Pd3CuSn4 (P-3m1)

This crystal was derived from Au3CuSn4 (P-3m1; itself made from AuSn by substitution) by replacing Au by Pd.

Our DFT code relaxed the cell in PBE, with our DFT code's soft PAW datasets, plane waves to 420 eV, Gaussian smearing of 0.1 eV. A copy was also relaxed with the machine-learned potential PET-OMat-S, r2SCAN (our DFT code) and PBEsol (VASP).

Computing times, on virtual CPUs of a shared Intel Xeon (Granite Rapids) server
Method | k-points | One run
PBE (our DFT code) | 9×9×3 | 51 s on 1 CPU
PBEsol (VASP) | 9×9×3 | not given
r2SCAN (our DFT code) | 9×9×3 | 37 s on 1 CPU
PET-OMat-S | n/a | under 1 s on 1 CPU
One run is the wall time to compute the 8-atom cell from scratch, at fixed geometry with those k-points, plus any analysis of its bands, orbitals and charges, which differs between methods.

The density of states is a broadened average over interpolated bands, and can be 20% or more from the value at the Fermi level itself. PBE: This metal's shear constants change too much with the k-mesh or smearing to give.

The crystal is trigonal (P-3m1). Its primitive cell in extended XYZ format, in Å:
8
Lattice="4.1143 0 0 -2.0572 3.5631 0 0 0 11.1053" pbc="T T T"
Cu 0 0 5.553
Sn 2.057 1.188 4.232
Sn 0 2.375 1.42
Sn 2.057 1.188 9.686
Sn 0 2.375 6.874
Pd 0 0 2.84
Pd 0 0 0
Pd 0 0 8.266

Property | Method and value
Formation energy (eV/atom) | PBE gives −0.382, PET-OMat-S gives −0.386, PBEsol gives −0.446
Volume per atom (Å³) | PBE gives 20.35, PET-OMat-S gives 20.37, r2SCAN gives 19.72, PBEsol gives 19.32
Bulk modulus (GPa) | PBE gives 96, PET-OMat-S gives 89
Density of states at E_F (states/eV per atom) | PBE gives 0.41, r2SCAN gives 0.37, PBEsol gives 0.39
Highest phonon at Γ (cm⁻¹) | PBE gives 195, PET-OMat-S gives 201, r2SCAN gives 205

It has no band gap in PBE, and the states at the Fermi level are mainly Sn p and Pd d.

At 0 K, PBE finds no imaginary vibration at the zone centre, though PET-OMat-S finds a vibration that is very soft or unstable.